Orthorhombic AuPd2Sn from first principles

AuPd2Sn was modelled from AuCu2Sn (Ama2; itself made from Cu3Sn by substitution) by replacing Cu by Pd.

We optimised the atoms and lattice with plane-wave PBEsol in VASP, keeping the symmetry. For comparison we relaxed it with the machine-learned potential SevenNet-l3i5.

Computing times, on virtual CPUs of a shared server
Method | k-points | One run
PBEsol (VASP) | 9×8×8 | 2.8 min on 2 CPUs
SevenNet-l3i5 | n/a | under 1 s on 1 CPU
One run is the wall time to compute the 8-atom cell from scratch, at fixed geometry with those k-points, plus any analysis of its bands, orbitals and charges, which differs between methods.

The density of states is a broadened average over interpolated bands, and can be 20% or more from the value at the Fermi level itself.

data_AuPd2Sn
_symmetry_space_group_name_H-M 'Ama2'
_symmetry_Int_Tables_number 40
_cell_length_a 4.673
_cell_length_b 10.01
_cell_length_c 5.641
_cell_angle_alpha 90
_cell_angle_beta 90
_cell_angle_gamma 90
loop_
_atom_site_label
_atom_site_fract_x
_atom_site_fract_y
_atom_site_fract_z
Pd1 0.25 0.0811 0.7459
Pd2 0.75 0.1732 0.0019
Sn1 0.25 0.3313 0.0125
Au1 0.25 0.0787 0.2396

Method | Formation energy (eV/atom) | Volume per atom (Å³) | Bulk modulus (GPa) | Density of states at E_F (states/eV per atom)
PBEsol | −0.370 | 16.49 | n/a | 0.48
SevenNet-l3i5 | −0.355 | 17.45 | 124 | n/a

It has no band gap in PBEsol.

At 0 K, SevenNet-l3i5 finds no imaginary vibration in a supercell of 64 atoms.